Relaxed structures: Sr2NF

In Sr2NF, every F atom was replaced by H, Cl or Br. Each began in the structure of Sr2NF, and the atoms and the lattice relaxed within its symmetry.

Sr2NH (R-3m), relaxed in PBE (VASP):
{"group": "R-3m", "cell": {"a": 3.825, "c": 19.055}, "sites": [["H", "3a", 0, 0, 0], ["N", "3b", 0, 0, 0.5], ["Sr", "6c", 0, 0, 0.2386]]}

Sr2NH (R-3m), held on the lattice of Sr2NF, relaxed in PBE (VASP):
{"group": "R-3m", "cell": {"a": 3.795, "c": 18.738}, "sites": [["H", "3a", 0, 0, 0], ["N", "3b", 0, 0, 0.5], ["Sr", "6c", 0, 0, 0.2396]]}
